Relaxed structures: Sn5C3Ge2

One point defect at a time was put into Sn5C3Ge2: Sn vacancy (site 1 of 5); Sn vacancy (site 5 of 5); Ge vacancy (site 1 of 2). The perfect cell has 30 atoms. Its lattice was held, and the atoms relaxed.

Sn5C3Ge2 (P3m1), relaxed in r2SCAN (VASP):
{"group": "P3m1", "cell": {"a": 3.837, "c": 16.234}, "sites": [["C", "1a", 0, 0, 0.5371], ["C", "1a", 0, 0, 0.9506], ["C", "1b", "1/3", "2/3", 0.3616], ["Ge", "1c", "2/3", "1/3", 0.1522], ["Ge", "1c", "2/3", "1/3", 0.7402], ["Sn", "1a", 0, 0, 0.4012], ["Sn", "1a", 0, 0, 0.8142], ["Sn", "1b", "1/3", "2/3", 0.2257], ["Sn", "1c", "2/3", "1/3", 0.5772], ["Sn", "1c", "2/3", "1/3", 0.9901]]}

A neutral Sn vacancy (site 1 of 5) in Sn5C3Ge2 (P3m1), 30-atom cell, relaxed in r2SCAN (VASP):
{"group": "P31m", "cell": {"a": 6.646, "c": 16.234}, "sites": [["C", "1a", 0, 0, 0.5453], ["C", "1a", 0, 0, 0.9479], ["C", "2b", "1/3", "2/3", 0.5373], ["C", "2b", "1/3", "2/3", 0.9522], ["C", "3c", 0, 0.5949, 0.3572], ["Ge", "3c", 0, 0.337, 0.1534], ["Ge", "3c", 0, 0.3382, 0.7365], ["Sn", "1a", 0, 0, 0.8118], ["Sn", "2b", "1/3", "2/3", 0.4017], ["Sn", "2b", "1/3", "2/3", 0.8168], ["Sn", "3c", 0, 0.3246, 0.5703], ["Sn", "3c", 0, 0.3306, 0.9908], ["Sn", "3c", 0, 0.6725, 0.2342]]}

A neutral Sn vacancy (site 1 of 5) in Sn5C3Ge2 (P3m1), 30-atom cell, relaxed in PBEsol (VASP):
{"group": "P31m", "cell": {"a": 6.588, "c": 16.287}, "sites": [["C", "1a", 0, 0, 0.5457], ["C", "1a", 0, 0, 0.9473], ["C", "2b", "1/3", "2/3", 0.5368], ["C", "2b", "1/3", "2/3", 0.9528], ["C", "3c", 0, 0.5984, 0.358], ["Ge", "3c", 0, 0.3398, 0.1526], ["Ge", "3c", 0, 0.34, 0.735], ["Sn", "1a", 0, 0, 0.812], ["Sn", "2b", "1/3", "2/3", 0.4017], ["Sn", "2b", "1/3", "2/3", 0.8185], ["Sn", "3c", 0, 0.3252, 0.5692], ["Sn", "3c", 0, 0.3301, 0.9904], ["Sn", "3c", 0, 0.6755, 0.236]]}

A neutral Sn vacancy (site 5 of 5) in Sn5C3Ge2 (P3m1), 30-atom cell, relaxed in r2SCAN (VASP):
{"group": "P31m", "cell": {"a": 6.646, "c": 16.234}, "sites": [["C", "3c", 0, 0.335, 0.3685], ["C", "3c", 0, 0.6728, 0.9515], ["C", "3c", 0, 0.6802, 0.5458], ["Ge", "1a", 0, 0, 0.1602], ["Ge", "1a", 0, 0, 0.5968], ["Ge", "2b", "1/3", "2/3", 0.1531], ["Ge", "2b", "1/3", "2/3", 0.7485], ["Sn", "1a", 0, 0, 0.9984], ["Sn", "2b", "1/3", "2/3", 0.5834], ["Sn", "2b", "1/3", "2/3", 0.987], ["Sn", "3c", 0, 0.3381, 0.2341], ["Sn", "3c", 0, 0.671, 0.4115], ["Sn", "3c", 0, 0.7272, 0.8135]]}

A neutral Sn vacancy (site 5 of 5) in Sn5C3Ge2 (P3m1), 30-atom cell, relaxed in PBEsol (VASP):
{"group": "P31m", "cell": {"a": 6.588, "c": 16.287}, "sites": [["C", "3c", 0, 0.3352, 0.3697], ["C", "3c", 0, 0.6728, 0.9505], ["C", "3c", 0, 0.6818, 0.5464], ["Ge", "1a", 0, 0, 0.1594], ["Ge", "1a", 0, 0, 0.5969], ["Ge", "2b", "1/3", "2/3", 0.1516], ["Ge", "2b", "1/3", "2/3", 0.7481], ["Sn", "1a", 0, 0, 0.9972], ["Sn", "2b", "1/3", "2/3", 0.5837], ["Sn", "2b", "1/3", "2/3", 0.9848], ["Sn", "3c", 0, 0.3391, 0.236], ["Sn", "3c", 0, 0.6711, 0.4126], ["Sn", "3c", 0, 0.7297, 0.8129]]}

A neutral Ge vacancy (site 1 of 2) in Sn5C3Ge2 (P3m1), 30-atom cell, relaxed in r2SCAN (VASP):
{"group": "P31m", "cell": {"a": 6.646, "c": 16.234}, "sites": [["C", "3c", 0, 0.33, 0.3586], ["C", "3c", 0, 0.6631, 0.9521], ["C", "3c", 0, 0.6653, 0.5349], ["Ge", "1a", 0, 0, 0.7394], ["Ge", "2b", "1/3", "2/3", 0.1563], ["Ge", "2b", "1/3", "2/3", 0.7385], ["Sn", "1a", 0, 0, 0.0105], ["Sn", "1a", 0, 0, 0.5748], ["Sn", "2b", "1/3", "2/3", 0.5754], ["Sn", "2b", "1/3", "2/3", 0.9915], ["Sn", "3c", 0, 0.2742, 0.2216], ["Sn", "3c", 0, 0.6647, 0.3982], ["Sn", "3c", 0, 0.666, 0.8182]]}

A neutral Ge vacancy (site 1 of 2) in Sn5C3Ge2 (P3m1), 30-atom cell, relaxed in PBEsol (VASP):
{"group": "P31m", "cell": {"a": 6.588, "c": 16.287}, "sites": [["C", "3c", 0, 0.3303, 0.3583], ["C", "3c", 0, 0.6646, 0.9532], ["C", "3c", 0, 0.6653, 0.5342], ["Ge", "1a", 0, 0, 0.7377], ["Ge", "2b", "1/3", "2/3", 0.156], ["Ge", "2b", "1/3", "2/3", 0.7376], ["Sn", "1a", 0, 0, 0.012], ["Sn", "1a", 0, 0, 0.5731], ["Sn", "2b", "1/3", "2/3", 0.5741], ["Sn", "2b", "1/3", "2/3", 0.9921], ["Sn", "3c", 0, 0.2724, 0.2221], ["Sn", "3c", 0, 0.6645, 0.3976], ["Sn", "3c", 0, 0.6667, 0.82]]}
